Hf2Sn (Cmmm)

The starting structure is a calculated one from the Alexandria database (agm003295065).

Our DFT code relaxed the cell in r2SCAN, with our DFT code's soft PAW datasets, plane waves to 500 eV, Gaussian smearing of 0.1 eV. A copy was also relaxed with the hybrid HSE06 (our DFT code), PBEsol (our DFT code) and the machine-learned potential PET-OMat-S.

Computing times, on virtual CPUs of a shared AMD EPYC server
Method | k-points | One run
r2SCAN (our DFT code) | 8×8×9 | 77 s on 1 CPU
PBEsol (our DFT code) | 8×8×9 | 63 s on 1 CPU
r2SCAN-L (VASP) | 8×8×9 | not given
r2SCAN+rVV10 (our DFT code) | 8×8×9 | 62 s on 1 CPU
HSE06 (our DFT code) | 7×7×7 | 42 s on 8 CPUs
HSEsol (our DFT code) | 7×7×7 | 45 s on 8 CPUs
PET-OMat-S | n/a | under 1 s on 1 CPU
One run is the wall time to compute the 6-atom cell from scratch, at fixed geometry with those k-points, plus any analysis of its bands, orbitals and charges, which differs between methods.

HSE06 tends to make a metal's bands too wide and its moments too large, so a GGA is often nearer to measurement. The density of states is a broadened average over interpolated bands, and can be 20% or more from the value at the Fermi level itself.

Property | r2SCAN | HSE06 | PBEsol | PET-OMat-S
Formation energy (eV/atom) | −0.327 | −0.325 | −0.372 | −0.296
Volume per atom (Å³) | 21.51 | 21.64 | 20.96 | 21.81
Bulk modulus (GPa) | n/a | 115 | 119 | 107
Density of states at E_F (states/eV per atom) | 0.61 | 0.49 | 0.65 | n/a
Shear modulus (GPa) | n/a | 56 | 54 | 39
Debye temperature from elasticity (K) | n/a | 256 | 251 | 215
Highest phonon at Γ (cm⁻¹) | 177 | 176 | 178 | 168

It has no band gap in r2SCAN, and the states at the Fermi level are mainly Hf d. It has none in HSE06 or HSEsol either.

At 0 K, r2SCAN finds no imaginary vibration at the zone centre.

data_Hf2Sn
_symmetry_space_group_name_H-M 'Cmmm'
_symmetry_Int_Tables_number 65
_cell_length_a 4.473
_cell_length_b 14.165
_cell_length_c 4.074
_cell_angle_alpha 90
_cell_angle_beta 90
_cell_angle_gamma 90
loop_
_atom_site_label
_atom_site_fract_x
_atom_site_fract_y
_atom_site_fract_z
Sn1 0 0.1554 0.5
Hf1 0 0 0
Hf2 0 0.5 0.5
Hf3 0 0.3279 0